Trigonal CsKTeSe from first principles

This crystal was derived from CsRbTeSe (P3m1) by replacing Rb by K.

HSE06: hybrid DFT (VASP), gave the structure
r2SCAN: meta-GGA DFT (VASP), relaxed for itself
RPA@r2SCAN: random-phase approximation (VASP), at the HSE06 geometry

Computing times, on virtual CPUs of a shared AMD EPYC server
Method | k-points | One run
HSE06 (VASP) | 3×3×3 | not given
r2SCAN (VASP) | 6×6×5 | not given
rSCAN (GPAW) | 6×6×5 | 2.8 min on 2 CPUs
MS1 (VASP) | 6×6×5 | not given
sX-LDA (VASP) | 3×3×3 | not given
RPA@r2SCAN (VASP) | n/a | not given
One run is the wall time to compute the 4-atom cell from scratch, at fixed geometry with those k-points, plus any analysis of its bands, orbitals and charges, which differs between methods. Semilocal runs correct the energies, forces and stresses of HSE06 (VASP) and sX-LDA (VASP) for a coarse k-mesh, and a single run's time leaves them out. The RPA's time for a cell covers about twenty starts of its program, on the primitive cell and several k-meshes, which count as one run.

Spin-orbit coupling is left out of the properties listed below, though the crystal holds Te. The RPA's numerical error is about 5 meV per atom in a crystal with a clear gap and 15 in one without, or at times three times that, so it doesn't resolve smaller differences. The HSE06 k-mesh is coarse, which can put its gap about 0.05 eV off.

The crystal is trigonal, P3m1 (No. 156), with a = 5.583 Å, c = 6.701 Å. Its sites are Se 1a (0, 0, 0.285); K 1c (2/3, 1/3, 0.462); Te 1a (0, 0, 0.671); Cs 1b (1/3, 2/3, 0.999). Cs has 3 Se at 3.75 and 3 Te at 3.90 Å; K has 3 Se at 3.44 and 3 Te at 3.51 Å.

At 0 K, the machine-learned potential PET-OMat-S finds no imaginary vibration in a supercell of 32 atoms.

Property | HSE06 | r2SCAN | RPA@r2SCAN
Band gap (eV) | 1.55 | 0.94 | n/a
Formation energy (eV/atom) | −1.016 | −1.081 | −1.110
Volume per atom (Å³) | 45.23 | 44.86 | n/a
Harmonic-mean electron mass (m_e) | 0.356 | 0.368 | n/a
Harmonic-mean hole mass (m_e) | 1.88 | 1.88 | n/a

In HSE06 the gap is indirect; the valence edge is mainly Te p and Se p. The hybrid sX-LDA in the program VASP disagrees on the volume per atom, giving 40.65 Å³. PBEsol in the program Quantum ESPRESSO disagrees on the band gap, giving 0.45 eV.